Relaxed structures: Ni3Cu7

In Ni3Cu7, every Cu atom was replaced by Co or Ag. Each began in the structure of Ni3Cu7, and the atoms and the lattice relaxed within its symmetry.

Ni3Co7 (C2/m), spin-polarized, relaxed in r2SCAN (VASP):
{"group": "C2/m", "cell": {"a": 12.595, "b": 3.493, "c": 4.943, "beta": 101.2}, "sites": [["Co", "2c", 0, 0, 0.5], ["Co", "4i", 0.0991, 0.5, 0.3002], ["Co", "4i", 0.1011, 0.5, 0.7998], ["Co", "4i", 0.1991, 0, 0.0991], ["Ni", "2a", 0, 0, 0], ["Ni", "4i", 0.2012, 0, 0.5992]]}

Ni3Ag7 (C2/m), relaxed in PBEsol (VASP):
{"group": "C2/m", "cell": {"a": 14.045, "b": 3.881, "c": 5.52, "beta": 101.94}, "sites": [["Ag", "2c", 0, 0, 0.5], ["Ag", "4i", 0.0991, 0.5, 0.8036], ["Ag", "4i", 0.1037, 0.5, 0.3066], ["Ag", "4i", 0.2012, 0, 0.1081], ["Ni", "2a", 0, 0, 0], ["Ni", "4i", 0.2046, 0, 0.5919]]}

Ni3Co7 (C2/m), held on the lattice of Ni3Cu7, spin-polarized, relaxed in r2SCAN (VASP):
{"group": "C2/m", "cell": {"a": 12.751, "b": 3.556, "c": 5.008, "beta": 101.9}, "sites": [["Co", "2c", 0, 0, 0.5], ["Co", "4i", 0.0988, 0.5, 0.3003], ["Co", "4i", 0.101, 0.5, 0.7991], ["Co", "4i", 0.1992, 0, 0.0988], ["Ni", "2a", 0, 0, 0], ["Ni", "4i", 0.2012, 0, 0.5983]]}

Ni3Co7 (C2/m), held on the lattice of Ni3Cu7, spin-polarized, relaxed in PBEsol (VASP):
{"group": "C2/m", "cell": {"a": 12.711, "b": 3.542, "c": 4.991, "beta": 101.84}, "sites": [["Co", "2c", 0, 0, 0.5], ["Co", "4i", 0.099, 0.5, 0.2999], ["Co", "4i", 0.101, 0.5, 0.8003], ["Co", "4i", 0.1994, 0, 0.0981], ["Ni", "2a", 0, 0, 0], ["Ni", "4i", 0.1998, 0, 0.5996]]}
